Relaxed structures: Se

Biaxial strain was applied to pure Se in the (100) plane. Positive strain is tensile. The atoms and the rest of the lattice relaxed, so that the only stress is the imposed one.

Se (Pmma), unstable to distortion according to a learned potential, relaxed in LDA (Quantum ESPRESSO):
{"group": "Pmma", "cell": {"a": 7.849, "b": 2.763, "c": 3.948}, "sites": [["Se", "2b", 0, 0.5, 0], ["Se", "2f", 0.25, 0.5, 0.4549]]}

Se (Pmma), unstable to distortion according to a learned potential, relaxed in vdW-DF2 (SIESTA):
{"group": "Pmma", "cell": {"a": 8.472, "b": 2.941, "c": 4.305}, "sites": [["Se", "2b", 0, 0.5, 0], ["Se", "2f", 0.25, 0.5, 0.4318]]}

Se (Pmma), -1.2% biaxial strain in the (100) plane, relaxed in PBEsol (GPAW):
{"group": "Pmma", "cell": {"a": 8.032, "b": 2.742, "c": 3.934}, "sites": [["Se", "2b", 0, 0.5, 0], ["Se", "2f", 0.25, 0.5, 0.4473]]}

Se (Pmma), -1.2% biaxial strain in the (100) plane, relaxed in LDA (Quantum ESPRESSO):
{"group": "Pmma", "cell": {"a": 7.981, "b": 2.729, "c": 3.901}, "sites": [["Se", "2b", 0, 0.5, 0], ["Se", "2f", 0.25, 0.5, 0.4532]]}

Se (Pmma), -1.2% biaxial strain in the (100) plane, relaxed in vdW-DF2 (SIESTA):
{"group": "Pmma", "cell": {"a": 8.583, "b": 2.906, "c": 4.254}, "sites": [["Se", "2b", 0, 0.5, 0], ["Se", "2f", 0.25, 0.5, 0.4312]]}

Se (Pmma), +1.2% biaxial strain in the (100) plane, relaxed in PBEsol (GPAW):
{"group": "Pmma", "cell": {"a": 7.788, "b": 2.808, "c": 4.029}, "sites": [["Se", "2b", 0, 0.5, 0], ["Se", "2f", 0.25, 0.5, 0.4515]]}

Se (Pmma), +1.2% biaxial strain in the (100) plane, relaxed in LDA (Quantum ESPRESSO):
{"group": "Pmma", "cell": {"a": 7.743, "b": 2.796, "c": 3.996}, "sites": [["Se", "2b", 0, 0.5, 0], ["Se", "2f", 0.25, 0.5, 0.4564]]}

Se (Pmma), +1.2% biaxial strain in the (100) plane, relaxed in vdW-DF2 (SIESTA):
{"group": "Pmma", "cell": {"a": 8.356, "b": 2.976, "c": 4.358}, "sites": [["Se", "2b", 0, 0.5, 0], ["Se", "2f", 0.25, 0.5, 0.4315]]}

Se (Pmma), +2.4% biaxial strain in the (100) plane, relaxed in PBEsol (GPAW):
{"group": "Pmma", "cell": {"a": 7.675, "b": 2.842, "c": 4.077}, "sites": [["Se", "2b", 0, 0.5, 0], ["Se", "2f", 0.25, 0.5, 0.4531]]}

Se (Pmma), +2.4% biaxial strain in the (100) plane, relaxed in LDA (Quantum ESPRESSO):
{"group": "Pmma", "cell": {"a": 7.626, "b": 2.829, "c": 4.043}, "sites": [["Se", "2b", 0, 0.5, 0], ["Se", "2f", 0.25, 0.5, 0.4581]]}

Se (Pmma), +2.4% biaxial strain in the (100) plane, relaxed in vdW-DF2 (SIESTA):
{"group": "Pmma", "cell": {"a": 8.249, "b": 3.012, "c": 4.409}, "sites": [["Se", "2b", 0, 0.5, 0], ["Se", "2f", 0.25, 0.5, 0.4314]]}

Se (Pmma), +2.4% biaxial strain in the (100) plane, other dimensions held, relaxed in PBEsol (GPAW):
{"group": "Pmma", "cell": {"a": 7.902, "b": 2.842, "c": 4.077}, "sites": [["Se", "2b", 0, 0.5, 0], ["Se", "2f", 0.25, 0.5, 0.4368]]}

Se (Pmma), +2.4% biaxial strain in the (100) plane, other dimensions held, relaxed in LDA (Quantum ESPRESSO):
{"group": "Pmma", "cell": {"a": 7.847, "b": 2.829, "c": 4.043}, "sites": [["Se", "2b", 0, 0.5, 0], ["Se", "2f", 0.25, 0.5, 0.4433]]}

Se (Pmma), +2.4% biaxial strain in the (100) plane, other dimensions held, relaxed in vdW-DF2 (SIESTA):
{"group": "Pmma", "cell": {"a": 8.473, "b": 3.012, "c": 4.409}, "sites": [["Se", "2b", 0, 0.5, 0], ["Se", "2f", 0.25, 0.5, 0.4178]]}
